Relaxed structures from a DFT study of interstitial O in AlN (P63mc)

They can include metastable forms, forms that only their symmetry keeps from distorting, and reference structures, such as a clean host or a free molecule. Many lattices were held, and may come from another functional.

A supercell with the defect (36 Al, 36 N and 1 O atoms, charge +1, net moment 1 μB), relaxed in r2SCAN:
73
Lattice="9.3154 0 0 4.6577 8.0673 0 0 0 9.952" pbc="T T T"
Al 4.659 4.481 0.007
Al 10.87 4.467 0.001
Al 9.327 7.164 0
Al 12.435 7.177 0.001
O 9.798 1.513 1.404
N 3.149 1.791 1.885
N 6.16 1.8 1.899
N 4.639 4.489 1.903
N 7.728 4.517 1.899
N 10.852 4.47 1.911
N 6.231 7.128 1.885
N 9.322 7.164 1.907
N 12.42 7.185 1.91
N 8.876 2.043 2.282
Al 1.75 0.782 2.495
Al 4.656 0.889 2.492
Al 3.105 3.583 2.492
Al 6.189 3.597 2.493
Al 4.659 6.275 2.492
Al 7.768 6.279 2.492
Al 10.877 6.269 2.49
Al 7.537 0.811 2.627
Al 9.276 3.823 2.627
N 1.529 0.913 4.347
N 4.65 0.896 4.385
N 3.1 3.595 4.385
N 6.207 3.591 4.392
N 4.65 6.279 4.385
N 7.762 6.286 4.385
N 10.869 6.277 4.386
N 7.718 0.882 4.48
N 9.308 3.637 4.48
Al 3.107 1.809 4.966
Al 6.17 1.812 5.02
Al 9.291 1.807 4.985
Al 4.652 4.485 4.983
Al 7.726 4.507 5.019
Al 10.888 4.501 5.016
Al 12.414 7.144 5.016
Al 6.197 7.161 4.966
Al 9.315 7.171 4.986
N 3.122 1.797 6.844
N 6.212 7.149 6.844
N 6.196 1.801 6.895
N 9.323 1.784 6.902
N 4.656 4.479 6.881
N 7.746 4.484 6.895
N 10.88 4.487 6.895
N 9.321 7.164 6.88
N 12.419 7.152 6.895
Al 1.602 0.867 7.391
Al 7.739 0.881 7.434
Al 9.316 3.612 7.434
Al 4.659 0.89 7.469
Al 3.113 3.583 7.471
Al 6.202 3.59 7.488
Al 4.664 6.269 7.471
Al 7.769 6.276 7.469
Al 10.871 6.273 7.492
N 1.649 0.844 9.253
N 7.773 0.895 9.34
N 9.324 3.582 9.34
N 4.686 0.887 9.361
N 3.112 3.578 9.371
N 6.216 3.586 9.383
N 4.67 6.277 9.371
N 7.788 6.26 9.361
N 10.885 6.268 9.388
Al 9.389 1.751 9.595
Al 3.136 1.782 9.926
Al 6.224 1.791 9.948
Al 7.771 4.472 9.948
Al 6.236 7.15 9.926

A supercell with the defect (96 Al, 96 N and 1 O atoms, charge +1, net moment 1 μB), relaxed in r2SCAN:
193
Lattice="12.4205 0 0 6.2102 10.7565 0 0 0 14.928" pbc="T T T"
Al 9.317 1.794 0.002
Al 4.66 4.48 0.003
Al 7.761 4.483 0.004
Al 10.868 4.479 0.002
Al 13.975 4.471 0.005
Al 6.213 7.17 0.003
Al 12.426 7.165 0.003
Al 15.532 7.167 -0.001
Al 13.981 9.858 0.002
Al 17.088 9.864 0.005
O 12.908 1.507 1.419
N 3.174 1.788 1.884
N 6.207 1.802 1.895
N 9.238 1.804 1.906
N 4.647 4.484 1.904
N 7.746 4.491 1.905
N 10.82 4.541 1.906
N 13.96 4.478 1.915
N 6.202 7.179 1.904
N 9.306 7.168 1.895
N 12.422 7.167 1.908
N 15.529 7.168 1.9
N 7.801 9.801 1.884
N 10.878 9.853 1.902
N 13.976 9.86 1.908
N 17.074 9.873 1.915
N 11.966 2.055 2.265
Al 1.775 0.768 2.493
Al 4.7 0.889 2.493
Al 7.714 0.894 2.501
Al 3.107 3.58 2.497
Al 6.2 3.591 2.492
Al 9.287 3.602 2.504
Al 4.659 6.274 2.494
Al 7.753 6.28 2.492
Al 10.846 6.317 2.501
Al 13.986 6.291 2.497
Al 9.343 8.931 2.493
Al 15.517 8.945 2.497
Al 6.216 8.965 2.497
Al 12.428 8.959 2.496
Al 10.624 0.814 2.62
Al 12.372 3.837 2.622
N 1.529 0.911 4.341
N 4.648 0.898 4.391
N 7.748 0.899 4.399
N 3.095 3.589 4.395
N 6.203 3.587 4.39
N 9.309 3.59 4.404
N 4.654 6.278 4.392
N 7.759 6.281 4.39
N 10.859 6.288 4.399
N 13.972 6.28 4.394
N 6.203 8.972 4.395
N 9.31 8.973 4.391
N 12.419 8.965 4.392
N 15.522 8.963 4.394
N 10.817 0.882 4.471
N 12.408 3.639 4.472
Al 3.1 1.803 4.985
Al 6.197 1.798 4.991
Al 9.274 1.809 5.032
Al 12.395 1.808 4.981
Al 4.655 4.486 4.983
Al 7.749 4.49 4.987
Al 10.833 4.51 5.033
Al 13.987 4.503 5.023
Al 6.206 7.171 4.983
Al 9.304 7.179 4.991
Al 12.418 7.176 4.991
Al 15.524 7.172 4.99
Al 17.067 9.838 5.023
Al 7.752 9.859 4.985
Al 10.867 9.86 4.985
Al 13.967 9.86 4.991
N 3.094 1.791 6.877
N 6.204 1.795 6.883
N 9.302 1.8 6.913
N 12.417 1.794 6.878
N 4.654 4.483 6.879
N 7.756 4.485 6.882
N 10.854 4.489 6.913
N 13.975 4.488 6.906
N 6.207 7.172 6.879
N 9.31 7.174 6.883
N 12.418 7.171 6.885
N 15.523 7.172 6.884
N 7.758 9.869 6.877
N 10.867 9.86 6.877
N 13.971 9.861 6.885
N 17.073 9.855 6.905
Al 1.545 0.9 7.481
Al 4.655 0.895 7.467
Al 7.751 0.894 7.484
Al 10.864 0.898 7.48
Al 3.108 3.588 7.475
Al 6.206 3.588 7.474
Al 9.301 3.594 7.493
Al 12.417 3.588 7.48
Al 4.656 6.276 7.474
Al 7.758 6.277 7.475
Al 10.864 6.286 7.484
Al 13.972 6.282 7.484
Al 6.209 8.96 7.475
Al 9.316 8.967 7.467
Al 12.419 8.964 7.474
Al 15.519 8.961 7.484
N 1.554 0.896 9.38
N 4.664 0.893 9.359
N 7.762 0.893 9.375
N 10.873 0.898 9.382
N 3.111 3.588 9.365
N 6.211 3.586 9.37
N 9.311 3.588 9.382
N 12.422 3.581 9.382
N 4.658 6.275 9.371
N 7.763 6.274 9.37
N 10.871 6.278 9.376
N 13.975 6.278 9.376
N 6.212 8.959 9.365
N 9.322 8.96 9.359
N 12.424 8.962 9.37
N 15.525 8.961 9.376
Al 3.121 1.796 9.94
Al 7.767 9.844 9.94
Al 6.212 1.793 9.957
Al 9.311 1.794 9.956
Al 12.422 1.792 9.97
Al 4.661 4.483 9.96
Al 7.759 4.484 9.965
Al 10.864 4.485 9.956
Al 13.98 4.484 9.952
Al 6.211 7.167 9.96
Al 9.316 7.169 9.957
Al 12.423 7.172 9.964
Al 15.528 7.17 9.965
Al 10.872 9.858 9.952
Al 13.973 9.857 9.964
Al 17.08 9.853 9.952
N 3.137 1.798 11.828
N 7.774 9.828 11.828
N 10.877 9.854 11.849
N 6.22 1.793 11.853
N 9.314 1.793 11.853
N 12.434 1.784 11.896
N 4.662 4.481 11.858
N 7.764 4.48 11.862
N 10.866 4.481 11.853
N 13.984 4.482 11.851
N 6.212 7.166 11.858
N 9.32 7.161 11.853
N 12.426 7.166 11.861
N 15.53 7.168 11.864
N 17.082 9.849 11.851
N 13.979 9.856 11.861
Al 1.613 0.861 12.362
Al 4.677 0.89 12.433
Al 7.766 0.893 12.442
Al 10.847 0.879 12.414
Al 3.114 3.583 12.437
Al 6.214 3.584 12.445
Al 9.316 3.585 12.445
Al 12.425 3.612 12.414
Al 4.663 6.271 12.447
Al 7.766 6.272 12.445
Al 10.872 6.273 12.442
Al 13.98 6.273 12.448
Al 9.331 8.95 12.432
Al 6.217 8.957 12.437
Al 12.428 8.959 12.445
Al 15.53 8.959 12.448
N 1.65 0.84 14.233
N 4.688 0.885 14.33
N 7.776 0.892 14.341
N 10.872 0.895 14.326
N 3.106 3.578 14.343
N 6.213 3.584 14.345
N 9.319 3.584 14.35
N 12.424 3.582 14.326
N 4.663 6.272 14.346
N 7.766 6.274 14.345
N 10.878 6.266 14.341
N 9.341 8.944 14.33
N 6.218 8.968 14.343
N 12.435 8.955 14.345
N 13.979 6.264 14.351
N 15.538 8.965 14.351
Al 12.496 1.748 14.576
Al 3.143 1.78 14.899
Al 6.224 1.791 14.923
Al 9.324 7.159 14.923
Al 7.793 9.833 14.899
Al 10.884 9.851 14.923

A supercell with the defect (36 Al, 36 N and 1 O atoms, charge +1, net moment 1 μB), relaxed in HSE06 with r2SCAN's correction to the forces for the k-mesh:
73
Lattice="9.3133 0 0 4.6567 8.0656 0 0 0 9.9491" pbc="T T T"
Al 4.658 4.48 0.007
Al 10.867 4.466 0.001
Al 9.325 7.163 0
Al 12.431 7.175 0.001
O 9.793 1.518 1.408
N 3.149 1.791 1.885
N 6.159 1.8 1.899
N 4.637 4.488 1.903
N 7.726 4.515 1.899
N 10.849 4.469 1.911
N 6.228 7.127 1.885
N 9.318 7.162 1.907
N 12.416 7.184 1.91
N 8.882 2.038 2.268
Al 1.756 0.778 2.496
Al 4.656 0.89 2.491
Al 3.104 3.583 2.491
Al 6.187 3.597 2.493
Al 4.657 6.274 2.491
Al 7.765 6.276 2.49
Al 10.874 6.268 2.489
Al 7.534 0.811 2.628
Al 9.272 3.823 2.627
N 1.529 0.913 4.347
N 4.649 0.896 4.383
N 3.099 3.594 4.384
N 6.205 3.59 4.391
N 4.649 6.278 4.384
N 7.76 6.285 4.383
N 10.866 6.276 4.385
N 7.717 0.883 4.479
N 9.306 3.634 4.478
Al 3.107 1.809 4.964
Al 6.169 1.812 5.018
Al 9.29 1.806 4.987
Al 4.651 4.484 4.982
Al 7.725 4.506 5.018
Al 10.885 4.5 5.014
Al 12.411 7.143 5.014
Al 6.196 7.159 4.964
Al 9.313 7.169 4.984
N 3.122 1.796 6.842
N 6.21 7.146 6.842
N 6.195 1.801 6.894
N 9.322 1.784 6.904
N 4.654 4.478 6.879
N 7.743 4.483 6.893
N 10.878 4.486 6.893
N 9.318 7.162 6.878
N 12.416 7.15 6.894
Al 1.604 0.866 7.388
Al 7.736 0.88 7.431
Al 9.314 3.613 7.431
Al 4.659 0.889 7.467
Al 3.112 3.582 7.469
Al 6.2 3.589 7.486
Al 4.662 6.267 7.469
Al 7.767 6.274 7.467
Al 10.868 6.271 7.49
N 1.649 0.844 9.25
N 7.772 0.895 9.338
N 9.323 3.582 9.338
N 4.685 0.887 9.358
N 3.111 3.578 9.369
N 6.214 3.585 9.38
N 4.669 6.276 9.369
N 7.786 6.259 9.358
N 10.882 6.267 9.386
Al 9.388 1.75 9.584
Al 3.136 1.781 9.923
Al 6.222 1.791 9.945
Al 7.769 4.471 9.946
Al 6.234 7.148 9.923

A supercell with the defect (36 Al, 36 N and 1 O atoms, charge +1, net moment 1 μB), relaxed in PBEsol with r2SCAN's correction to the forces for the k-mesh:
73
Lattice="9.3391 0 0 4.6695 8.0879 0 0 0 9.9644" pbc="T T T"
Al 4.67 4.493 0.006
Al 10.896 4.478 -0.001
Al 9.35 7.183 0
Al 12.466 7.197 -0.001
O 9.826 1.516 1.395
N 3.157 1.797 1.889
N 6.177 1.805 1.9
N 4.651 4.5 1.906
N 7.748 4.526 1.9
N 10.881 4.481 1.912
N 6.245 7.145 1.889
N 9.345 7.181 1.909
N 12.452 7.202 1.912
N 8.921 2.035 2.301
Al 1.752 0.785 2.503
Al 4.669 0.89 2.495
Al 3.113 3.594 2.494
Al 6.206 3.606 2.495
Al 4.67 6.29 2.494
Al 7.79 6.294 2.495
Al 10.906 6.284 2.491
Al 7.565 0.815 2.63
Al 9.303 3.824 2.63
N 1.536 0.915 4.362
N 4.662 0.899 4.391
N 3.108 3.605 4.391
N 6.222 3.601 4.397
N 4.662 6.295 4.391
N 7.782 6.303 4.391
N 10.897 6.294 4.391
N 7.735 0.884 4.494
N 9.331 3.649 4.494
Al 3.117 1.815 4.971
Al 6.183 1.818 5.025
Al 9.314 1.812 4.984
Al 4.664 4.497 4.988
Al 7.744 4.52 5.025
Al 10.917 4.514 5.021
Al 6.213 7.178 4.971
Al 9.34 7.189 4.992
Al 12.445 7.161 5.021
N 3.131 1.803 6.854
N 6.209 1.807 6.905
N 9.346 1.789 6.913
N 4.666 4.491 6.89
N 7.762 4.497 6.905
N 10.909 4.5 6.905
N 6.227 7.165 6.854
N 9.344 7.182 6.89
N 12.45 7.168 6.905
Al 1.606 0.87 7.395
Al 7.757 0.883 7.437
Al 9.339 3.624 7.437
Al 4.67 0.892 7.479
Al 3.12 3.592 7.481
Al 6.216 3.6 7.498
Al 4.675 6.285 7.481
Al 7.788 6.293 7.479
Al 10.897 6.289 7.503
N 1.655 0.846 9.263
N 7.789 0.897 9.348
N 9.347 3.596 9.348
N 4.697 0.89 9.375
N 3.12 3.588 9.384
N 6.231 3.596 9.396
N 4.682 6.294 9.384
N 7.807 6.277 9.375
N 10.912 6.285 9.402
Al 9.409 1.758 9.592
Al 3.142 1.787 9.939
Al 6.25 7.17 9.939
Al 6.24 1.796 9.958
Al 7.791 4.483 9.958
